Relaxed structures: WMoSe2Te2

One point defect at a time was put into WMoSe2Te2: Se vacancy (site 3 of 4); Mo vacancy (next to 6 Se); Te vacancy (site 3 of 4). The perfect cell has 36 atoms. Its lattice was held, and the atoms relaxed.

WMoSe2Te2 (P3m1), relaxed in rev-vdW-DF2 (VASP):
{"group": "P3m1", "cell": {"a": 3.418, "c": 27.168}, "sites": [["Mo", "1b", "1/3", "2/3", 0.3603], ["Mo", "1c", "2/3", "1/3", 0.1253], ["Se", "1b", "1/3", "2/3", 0.065], ["Se", "1b", "1/3", "2/3", 0.1856], ["Se", "1c", "2/3", "1/3", 0.3006], ["Se", "1c", "2/3", "1/3", 0.9497], ["Te", "1b", "1/3", "2/3", 0.5559], ["Te", "1b", "1/3", "2/3", 0.6937], ["Te", "1c", "2/3", "1/3", 0.4292], ["Te", "1c", "2/3", "1/3", 0.8203], ["W", "1b", "1/3", "2/3", 0.8895], ["W", "1c", "2/3", "1/3", 0.6248]]}

A neutral Se vacancy (site 3 of 4) in WMoSe2Te2 (P3m1), 36-atom cell, spin-polarized, relaxed in rev-vdW-DF2 (VASP):
{"group": "P31m", "cell": {"a": 5.92, "c": 27.168}, "sites": [["Mo", "1a", 0, 0, 0.3596], ["Mo", "2b", "1/3", "2/3", 0.3596], ["Mo", "3c", 0, 0.6524, 0.1251], ["Se", "1a", 0, 0, 0.0703], ["Se", "2b", "1/3", "2/3", 0.0634], ["Se", "2b", "1/3", "2/3", 0.1861], ["Se", "3c", 0, 0.6669, 0.2999], ["Se", "3c", 0, 0.6673, 0.9502], ["Te", "1a", 0, 0, 0.5558], ["Te", "1a", 0, 0, 0.6936], ["Te", "2b", "1/3", "2/3", 0.5558], ["Te", "2b", "1/3", "2/3", 0.6936], ["Te", "3c", 0, 0.6665, 0.8209], ["Te", "3c", 0, 0.6667, 0.4285], ["W", "1a", 0, 0, 0.89], ["W", "2b", "1/3", "2/3", 0.8902], ["W", "3c", 0, 0.6667, 0.6247]]}

A neutral Mo vacancy (next to 6 Se) in WMoSe2Te2 (P3m1), 36-atom cell, relaxed in rev-vdW-DF2 (VASP):
{"group": "P31m", "cell": {"a": 5.92, "c": 27.168}, "sites": [["Mo", "2b", "1/3", "2/3", 0.1284], ["Mo", "3c", 0, 0.3344, 0.3578], ["Se", "1a", 0, 0, 0.2984], ["Se", "1a", 0, 0, 0.9514], ["Se", "2b", "1/3", "2/3", 0.2979], ["Se", "2b", "1/3", "2/3", 0.9514], ["Se", "3c", 0, 0.3368, 0.1856], ["Se", "3c", 0, 0.3533, 0.0664], ["Te", "1a", 0, 0, 0.4267], ["Te", "1a", 0, 0, 0.8221], ["Te", "2b", "1/3", "2/3", 0.4269], ["Te", "2b", "1/3", "2/3", 0.822], ["Te", "3c", 0, 0.3333, 0.6933], ["Te", "3c", 0, 0.3333, 0.5555], ["W", "1a", 0, 0, 0.6244], ["W", "2b", "1/3", "2/3", 0.6244], ["W", "3c", 0, 0.3337, 0.8913]]}

A neutral Te vacancy (site 3 of 4) in WMoSe2Te2 (P3m1), 36-atom cell, relaxed in rev-vdW-DF2 (VASP):
{"group": "P31m", "cell": {"a": 5.92, "c": 27.168}, "sites": [["Mo", "1a", 0, 0, 0.3607], ["Mo", "2b", "1/3", "2/3", 0.3612], ["Mo", "3c", 0, 0.6667, 0.1258], ["Se", "1a", 0, 0, 0.0655], ["Se", "1a", 0, 0, 0.1862], ["Se", "2b", "1/3", "2/3", 0.0655], ["Se", "2b", "1/3", "2/3", 0.1861], ["Se", "3c", 0, 0.6661, 0.3013], ["Se", "3c", 0, 0.6671, 0.9499], ["Te", "1a", 0, 0, 0.6995], ["Te", "2b", "1/3", "2/3", 0.556], ["Te", "2b", "1/3", "2/3", 0.6871], ["Te", "3c", 0, 0.6655, 0.8206], ["Te", "3c", 0, 0.6679, 0.43], ["W", "1a", 0, 0, 0.8895], ["W", "2b", "1/3", "2/3", 0.8899], ["W", "3c", 0, 0.7076, 0.6228]]}
